Zr4TiZn5 (P4/mmm)

The starting structure is a calculated one from the Alexandria database (agm003638548).

Structure relaxed by r2SCAN in our DFT code. Relaxed separately: PBEsol (our DFT code) and the machine-learned potential PET-OMAD-S.

Computing times, on virtual CPUs of a shared AMD EPYC server
Method | k-points | One run
r2SCAN (our DFT code) | 8×8×2 | 41 s on 1 CPU
r2SCAN (VASP) | 8×8×2 | not given
PBEsol (our DFT code) | 8×8×2 | 23 s on 1 CPU
r2SCAN+D3(BJ)-ATM (our DFT code) | 8×8×2 | 31 s on 1 CPU
HSE06 (our DFT code) | 5×5×1 | 40 s on 1 CPU
HISS (our DFT code) | 5×5×1 | 47 s on 1 CPU
PET-OMAD-S | n/a | under 1 s on 1 CPU
One run is the wall time to compute the 10-atom cell from scratch, at fixed geometry with those k-points, plus any analysis of its bands, orbitals and charges, which differs between methods.

Property | Method and value
Formation energy (eV/atom) | r2SCAN gives −0.303, PBEsol gives −0.279, PET-OMAD-S gives −0.285
Volume per atom (Å³) | r2SCAN gives 17.72, PBEsol gives 17.25, PET-OMAD-S gives 17.23
Bulk modulus (GPa) | PBEsol gives 119, PET-OMAD-S gives 112
Shear modulus (GPa) | PBEsol gives 47, PET-OMAD-S gives 34
Debye temperature from elasticity (K) | PBEsol gives 333, PET-OMAD-S gives 284
Highest TO phonon at Γ (cm⁻¹) | PBEsol gives 233, PET-OMAD-S gives 225

It has no band gap in r2SCAN.

At 0 K, PBEsol finds no imaginary vibration at the zone centre.

The crystal is tetragonal (P4/mmm). Its primitive cell in POSCAR format:
Zr4TiZn5
1.0
3.2792 0 0
0 3.2792 0
0 0 16.477
Ti Zn Zr
1 5 4
Direct
0 0 0
0.5 0.5 0.5
0.5 0.5 0.0868
0.5 0.5 0.9132
0.5 0.5 0.295
0.5 0.5 0.705
0 0 0.1927
0 0 0.8073
0 0 0.3974
0 0 0.6026